Relaxed structures: HfRu2IrO8

A uniaxial stress strained HfRu2IrO8 along [100]. Positive strain is tensile. Indices refer to the conventional cell of the ordered crystal (C2/m). The atoms and the rest of the lattice relaxed, so that the only stress is the imposed one.

HfRu2IrO8 (C2/m), -1.2% uniaxial strain along [100], relaxed in PBE (VASP):
{"group": "C2/m", "cell": {"a": 9.163, "b": 6.295, "c": 4.693, "beta": 90.47}, "sites": [["Hf", "2d", 0, 0.5, 0.5], ["Ir", "2c", 0, 0, 0.5], ["O", "4i", 0.1525, 0.5, 0.8242], ["O", "4i", 0.1534, 0, 0.8074], ["O", "8j", 0.1035, 0.2449, 0.3028], ["Ru", "4e", 0.25, 0.25, 0]]}

HfRu2IrO8 (C2/m), +1.2% uniaxial strain along [100], relaxed in PBE (VASP):
{"group": "C2/m", "cell": {"a": 9.386, "b": 6.27, "c": 4.623, "beta": 90.5}, "sites": [["Hf", "2d", 0, 0.5, 0.5], ["Ir", "2c", 0, 0, 0.5], ["O", "4i", 0.1555, 0.5, 0.8179], ["O", "4i", 0.1555, 0, 0.8023], ["O", "8j", 0.1012, 0.2452, 0.2972], ["Ru", "4e", 0.25, 0.25, 0]]}

HfRu2IrO8 (C2/m), +2.4% uniaxial strain along [100], relaxed in PBE (VASP):
{"group": "C2/m", "cell": {"a": 9.497, "b": 6.258, "c": 4.587, "beta": 90.52}, "sites": [["Hf", "2d", 0, 0.5, 0.5], ["Ir", "2c", 0, 0, 0.5], ["O", "4i", 0.1567, 0, 0.7992], ["O", "4i", 0.1571, 0.5, 0.8142], ["O", "8j", 0.0999, 0.2454, 0.294], ["Ru", "4e", 0.25, 0.25, 0]]}

HfRu2IrO8 (C2/m), +2.4% uniaxial strain along [100], other dimensions held, relaxed in PBE (VASP):
{"group": "C2/m", "cell": {"a": 9.497, "b": 6.283, "c": 4.658, "beta": 90.49}, "sites": [["Hf", "2d", 0, 0.5, 0.5], ["Ir", "2c", 0, 0, 0.5], ["O", "4i", 0.1556, 0, 0.8018], ["O", "4i", 0.1561, 0.5, 0.8167], ["O", "8j", 0.1009, 0.2457, 0.2964], ["Ru", "4e", 0.25, 0.25, 0]]}
